Relaxed structures: MoCr3O8

The amount of N in MoCr3O8 was varied, by putting it in place of one O atom (site 1 of 8) in cells of 24 and 12 atoms. In each cell the atoms and the lattice relaxed.

N substituting for O (site 1 of 8) in MoCr3O8 (Pm), 6.25% N, spin-polarized, relaxed in PBE (doubtful: the cells may differ in a second way, such as a distortion that only some of them made, so their differences needn't come from the stated change):
24
Lattice="-4.8793 2.905 -0.0165 4.8793 2.905 0.0165 0.1122 2.905 -9.4127" pbc="T T T"
O 1.034 4.31 -9.076
O 1.034 7.31 -9.076
Cr 0.284 5.81 -8.05
Cr 0.299 2.905 -7.932
O -0.691 4.395 -7.235
O -0.691 7.225 -7.235
N -3.208 5.81 -6.872
O 1.732 5.81 -6.887
Cr -2.169 4.419 -6.064
Cr 2.71 4.296 -6.048
O -1.431 2.905 -5.098
O -1.41 5.81 -5.002
O -3.337 4.363 -4.466
O 1.542 4.352 -4.449
Cr -2.526 2.905 -3.57
Cr 2.225 2.905 -3.487
O -1.547 4.365 -2.578
O 3.332 4.351 -2.562
O 0.979 5.81 -2.178
O 0.848 2.905 -2.077
Mo -0.198 1.324 -1.3
Mo -0.198 4.486 -1.3
O -0.977 2.905 -0.256
O 3.712 2.905 -0.155

N substituting for O (site 1 of 8) in MoCr3O8 (Pm), 12.5% N, spin-polarized, relaxed in PBE:
12
Lattice="0 -2.9045 0 -4.8793 0 -0.0702 0.0074 0 -9.5381" pbc="T T T"
O -4.016 -1.452 -9.293
Cr -4.534 0 -8.068
O -0.686 -1.452 -7.316
N -3.21 0 -7.038
Cr -2.183 -1.452 -6.127
O -1.451 0 -5.109
O -3.39 -1.452 -4.548
Cr -2.634 0 -3.622
O -1.598 -1.452 -2.654
O -4.059 0 -2.206
Mo -0.29 -1.452 -1.314
O -1.18 0 -0.355
